Relaxed structures: In2GaSb3

Films of In2GaSb3 were cut with (001) or (110) faces. Each has the bulk's composition, and bare surfaces. Indices refer to the conventional cell of the ordered crystal (C2/m). The in-plane lattice was held at the bulk's, and all atoms relaxed.

In2GaSb3 (C2/m), relaxed in r2SCAN (doubtful: it relaxed to a cell whose proportions differ from the given one's by over 8%):
{"group": "C2/m", "cell": {"a": 6.121, "b": 5.91, "c": 18.268, "beta": 90.21}, "sites": [["Ga", "4i", 0.0969, 0.5, 0.421], ["In", "4i", 0.0124, 0.5, 0.1028], ["In", "4i", 0.045, 0, 0.7244], ["Sb", "4i", 0.0084, 0, 0.0776], ["Sb", "4i", 0.0371, 0.5, 0.7365], ["Sb", "4i", 0.1206, 0, 0.4324]]}

The (001) surface of In2GaSb3 (C2/m), 16.8 Å film, relaxed in PBEsol:
12
Lattice="4.2822 0.0003 0 -0.2103 4.277 0 0 0 27.1633" pbc="T T F"
Sb 3.17 1.059 6.311
In 0.943 3.179 6.714
In 2.914 1.303 9.199
Sb 0.676 3.433 9.766
Ga 1.592 2.561 12.231
Sb 3.685 0.569 12.404
Sb 0.581 3.524 14.759
Ga 2.674 1.531 14.932
Sb 3.59 0.66 17.397
In 1.352 2.789 17.965
In 3.323 0.914 20.449
Sb 1.096 3.034 20.853

The (001) surface of In2GaSb3 (C2/m), 16.8 Å film, relaxed in r2SCAN:
12
Lattice="4.3098 0.0008 0 -0.2112 4.3046 0 0 0 27.1633" pbc="T T F"
Sb 3.519 0.754 6.128
In 1.26 2.904 6.467
In 3.353 0.912 9.047
Sb 1.117 3.04 9.577
Ga 1.599 2.581 12.226
Sb 3.687 0.594 12.457
Sb 0.607 3.526 14.706
Ga 2.694 1.538 14.938
Sb 3.177 1.079 17.586
In 0.941 3.207 18.117
In 3.034 1.215 20.697
Sb 0.775 3.365 21.035

The (110) surface of In2GaSb3 (C2/m), 8.6 Å film, relaxed in PBEsol:
24
Lattice="16.8472 0.0095 0 -0.047 4.2819 0 0 0 21.0297" pbc="T T F"
In 12.12 4.158 6.491
Sb 1.6 0.74 6.927
Sb 6.975 0.588 7.081
In 15.406 0.988 7.509
Sb 4.242 2.018 7.738
Ga 9.644 0.886 7.942
Sb 12.518 2.022 8.707
Ga 7.268 2.753 8.756
In 1.098 2.911 8.819
Sb 15.011 3.221 9.745
Sb 9.956 3.055 9.812
In 4.08 4.27 9.805
In 12.622 0.442 11.224
Sb 6.746 1.657 11.217
Sb 1.69 1.491 11.285
In 15.604 1.8 12.211
Ga 9.434 1.958 12.274
Sb 4.184 2.689 12.323
Ga 7.058 3.825 13.088
Sb 12.459 2.694 13.292
In 1.296 3.723 13.521
Sb 9.727 4.123 13.949
Sb 15.101 3.972 14.102
In 4.582 0.554 14.539
